NdFe4P4 (I4/m)

The starting structure is that of NdCo4B4 (P42/n), with Co replaced by Fe, and B replaced by P.

VASP relaxed the atoms and the lattice in PBE, with PBE PAW potentials (P, Fe_pv, Nd_3), a 520 eV cutoff, Gaussian smearing of 0.1 eV and 4×4×6 k-points along the computed cell's own vectors. The spins are collinear and spin–orbit coupling is left out, so no moment has an orbital part. An atom's moment is the part within a sphere round it, so the atoms' moments needn't add up to the cell's. In a test, such moments on V to Ni lay typically 0.2 to 0.4 μB from measured ordered moments. In a test, a search of spin orders like the one below ended with antiparallel spins for three in four known antiferromagnets, and with parallel ones for seven in eight ferromagnets.

Computing times, on virtual CPUs of a shared server
Method | k-points | Work | Runs | Total CPU time
PBE (VASP) | 4×4×6 | 1 cell of 18 atoms, relaxed | 8 | 3.4 h
A total includes any relaxation, mostly from another method's geometry, and further runs for band edges, spin states, other properties or references, whose cells and meshes can differ.

A machine-learned potential finds that the relaxed structure, once disturbed, distorts and gains about 22 meV per atom or more. The 4f electrons of Nd are frozen in the core, as in Nd³⁺, so no computed moment includes theirs. By Hund's rules the free ion has 3.27 μB, from spin and orbit together, and a crystal's field can lower that. The PBE formation energy is against the pure elements, each relaxed by the same method, and has no fitted corrections. In a test on known compounds, such values lay typically 0.05 eV per atom from measured enthalpies, and over 0.18 in one case of ten. It doesn't show whether the crystal is stable against other compounds.

The crystal is tetragonal (I4/m). Its 18-atom cell in extended XYZ format, in Å:
18
Lattice="7.6583 0 0 0 7.6583 0 0 0 4.29" pbc="T T T"
P 5.062 1.507 0
P 2.596 6.152 0
P 5.336 6.425 2.145
P 1.233 5.336 2.145
P 6.425 2.322 2.145
P 1.507 2.596 0
P 6.152 5.062 0
P 2.322 1.233 2.145
Fe 0.877 4.722 0
Fe 6.765 4.706 2.145
Fe 6.781 2.936 0
Fe 2.952 6.765 2.145
Fe 4.722 6.781 0
Fe 4.706 0.893 2.145
Fe 0.893 2.952 2.145
Fe 2.936 0.877 0
Nd 3.829 3.829 2.145
Nd 0 0 0

Spin moments in μB, without the 4f electrons of Nd, in the same order of atoms:
PBE: 0.00 0.00 0.00 0.00 0.00 0.00 0.00 0.00 0.83 0.83 0.83 −0.83 −0.83 −0.83 0.83 −0.83 0.00 0.00

Property | Method and value
Net spin moment of the 18-atom cell, without the 4f electrons of Nd | PBE gives 0.00 μB
Formation energy | PBE gives −0.645 eV/atom
Volume | PBE gives 13.98 Å³ per atom

In PBE the state given has antiparallel spins that cancel, and no gap or one of under 0.1 eV. Its spins started with sizes of 3 μB on Fe. The crystal was first relaxed from a start with parallel spins, and two other patterns of signs were then tried at that geometry. The lower lay 16 meV per atom of Fe below the first state, so it was relaxed in its turn and is the one given. The first had parallel spins, with a net moment of 4.90 μB for this cell. An order that wasn't tried may lie lower. The relaxation kept the symmetry of the atoms and their starting spins. Any distortions of under 0.02 Å were then averaged out. The crystal started in the space group P42/n and ended in I4/m. That change may belong to this one state at 0 K, and need not be seen in a sample.